Relaxed structures: ZnGa2O4

In ZnGa2O4, a fraction x of the Ga atoms was replaced by Sc. Every composition used one cell of 14 atoms with 4 of these sites, and the atoms and the lattice relaxed.

ZnGa2O4 (Fd-3m), relaxed in PBE:
{"group": "Fd-3m", "origin": 2, "cell": {"a": 8.448}, "sites": [["Ga", "16c", 0, 0, 0], ["O", "32e", 0.0116, 0.0116, 0.2384], ["Zn", "8b", 0.125, 0.125, 0.625]]}

ZnSc2O4 (Fd-3m), relaxed in PBE:
{"group": "Fd-3m", "origin": 2, "cell": {"a": 8.801}, "sites": [["O", "32e", 0.0093, 0.0093, 0.2407], ["Sc", "16c", 0, 0, 0], ["Zn", "8b", 0.125, 0.125, 0.625]]}
